Relaxed structures: TiTaW2Co12

Biaxial strain was applied to TiTaW2Co12 in the (001) plane. Positive strain is tensile. Indices refer to the conventional cell of the ordered crystal (Amm2). The atoms and the rest of the lattice relaxed, so that the only stress is the imposed one.

TiTaW2Co12 (Amm2), -1.5% biaxial strain in the (001) plane, relaxed in PBEsol (VASP):
{"group": "Amm2", "cell": {"a": 4.948, "b": 6.994, "c": 10.143}, "sites": [["Co", "2a", 0, 0, 0.2506], ["Co", "2a", 0, 0, 0.7492], ["Co", "2b", 0.5, 0, 0.5018], ["Co", "2b", 0.5, 0, 0.9984], ["Co", "8f", 0.2483, 0.2474, 0.876], ["Co", "8f", 0.2485, 0.2468, 0.6241], ["Ta", "2b", 0.5, 0, 0.2505], ["Ti", "2a", 0, 0, 0.0009], ["W", "2a", 0, 0, 0.4982], ["W", "2b", 0.5, 0, 0.7501]]}

TiTaW2Co12 (Amm2), -0.75% biaxial strain in the (001) plane, relaxed in PBEsol (VASP):
{"group": "Amm2", "cell": {"a": 4.986, "b": 7.047, "c": 10.091}, "sites": [["Co", "2a", 0, 0, 0.2505], ["Co", "2a", 0, 0, 0.7493], ["Co", "2b", 0.5, 0, 0.5018], ["Co", "2b", 0.5, 0, 0.9984], ["Co", "8f", 0.2483, 0.2476, 0.8759], ["Co", "8f", 0.2486, 0.2463, 0.6242], ["Ta", "2b", 0.5, 0, 0.2503], ["Ti", "2a", 0, 0, 0.0009], ["W", "2a", 0, 0, 0.4983], ["W", "2b", 0.5, 0, 0.7503]]}

TiTaW2Co12 (Amm2), +0.75% biaxial strain in the (001) plane, relaxed in PBEsol (VASP):
{"group": "Amm2", "cell": {"a": 5.061, "b": 7.154, "c": 9.999}, "sites": [["Co", "2a", 0, 0, 0.2502], ["Co", "2a", 0, 0, 0.7495], ["Co", "2b", 0.5, 0, 0.5018], ["Co", "2b", 0.5, 0, 0.9983], ["Co", "8f", 0.2484, 0.2481, 0.8757], ["Co", "8f", 0.2487, 0.2454, 0.6244], ["Ta", "2b", 0.5, 0, 0.25], ["Ti", "2a", 0, 0, 0.0008], ["W", "2a", 0, 0, 0.4983], ["W", "2b", 0.5, 0, 0.7506]]}

TiTaW2Co12 (Amm2), +1.5% biaxial strain in the (001) plane, relaxed in PBEsol (VASP):
{"group": "Amm2", "cell": {"a": 5.099, "b": 7.207, "c": 9.956}, "sites": [["Co", "2a", 0, 0, 0.2501], ["Co", "2a", 0, 0, 0.7495], ["Co", "2b", 0.5, 0, 0.5019], ["Co", "2b", 0.5, 0, 0.9983], ["Co", "8f", 0.2484, 0.2483, 0.8757], ["Co", "8f", 0.2488, 0.2449, 0.6245], ["Ta", "2b", 0.5, 0, 0.2499], ["Ti", "2a", 0, 0, 0.0008], ["W", "2a", 0, 0, 0.4983], ["W", "2b", 0.5, 0, 0.7507]]}

TiTaW2Co12 (Amm2), +1.5% biaxial strain in the (001) plane, other dimensions held, relaxed in PBEsol (VASP):
{"group": "Amm2", "cell": {"a": 5.099, "b": 7.207, "c": 10.043}, "sites": [["Co", "2a", 0, 0, 0.2505], ["Co", "2a", 0, 0, 0.7493], ["Co", "2b", 0.5, 0, 0.5019], ["Co", "2b", 0.5, 0, 0.9982], ["Co", "8f", 0.2485, 0.2483, 0.8757], ["Co", "8f", 0.2489, 0.2448, 0.6245], ["Ta", "2b", 0.5, 0, 0.2499], ["Ti", "2a", 0, 0, 0.0008], ["W", "2a", 0, 0, 0.4982], ["W", "2b", 0.5, 0, 0.7508]]}
